Relaxed structures: Sc2InAl2N5

One point defect at a time was put into Sc2InAl2N5: N vacancy (next to 3 Al and 3 Sc); Al vacancy. The perfect cell has 40 atoms. Its lattice was held, and the atoms relaxed.

A neutral N vacancy (next to 3 Al and 3 Sc) in Sc2InAl2N5 (R-3m), 40-atom cell, relaxed in PBEsol (VASP):
{"group": "R3m", "cell": {"a": 6.179, "c": 37.546}, "sites": [["Al", "3a", 0, 0, 0.1978], ["Al", "3a", 0, 0, 0.8026], ["Al", "9b", 0.0006, 0.5003, 0.8016], ["Al", "9b", 0.0127, 0.5063, 0.1964], ["In", "3a", 0, 0, 0.9998], ["In", "9b", 0.1671, 0.3343, 0.3336], ["N", "3a", 0, 0, 0.1071], ["N", "3a", 0, 0, 0.2958], ["N", "3a", 0, 0, 0.4999], ["N", "3a", 0, 0, 0.7042], ["N", "9b", 0, 0.5, 0.8936], ["N", "9b", 0.0002, 0.5001, 0.1066], ["N", "9b", 0.0003, 0.5001, 0.7039], ["N", "9b", 0.0044, 0.5022, 0.5009], ["N", "9b", 0.1669, 0.3339, 0.6292], ["Sc", "3a", 0, 0, 0.4042], ["Sc", "3a", 0, 0, 0.5957], ["Sc", "9b", 0.0006, 0.5003, 0.4043], ["Sc", "9b", 0.1696, 0.3393, 0.9295]]}

A neutral Al vacancy in Sc2InAl2N5 (R-3m), 40-atom cell, spin-polarized, relaxed in PBEsol (VASP):
{"group": "R3m", "cell": {"a": 6.179, "c": 37.546}, "sites": [["Al", "3a", 0, 0, 0.8023], ["Al", "9b", 0.002, 0.501, 0.197], ["Al", "9b", 0.0156, 0.5078, 0.8054], ["In", "3a", 0, 0, 0.9999], ["In", "9b", 0.0022, 0.5011, 0.9999], ["N", "3a", 0, 0, 0.1068], ["N", "3a", 0, 0, 0.2951], ["N", "3a", 0, 0, 0.4995], ["N", "3a", 0, 0, 0.704], ["N", "3a", 0, 0, 0.8933], ["N", "9b", 0.0186, 0.5093, 0.4984], ["N", "9b", 0.1672, 0.3343, 0.0376], ["N", "9b", 0.1678, 0.3356, 0.4392], ["N", "9b", 0.1691, 0.3382, 0.6295], ["N", "9b", 0.178, 0.3559, 0.2282], ["Sc", "3a", 0, 0, 0.4067], ["Sc", "3a", 0, 0, 0.5978], ["Sc", "9b", 0.0001, 0.5, 0.4049], ["Sc", "9b", 0.1698, 0.3397, 0.9256]]}
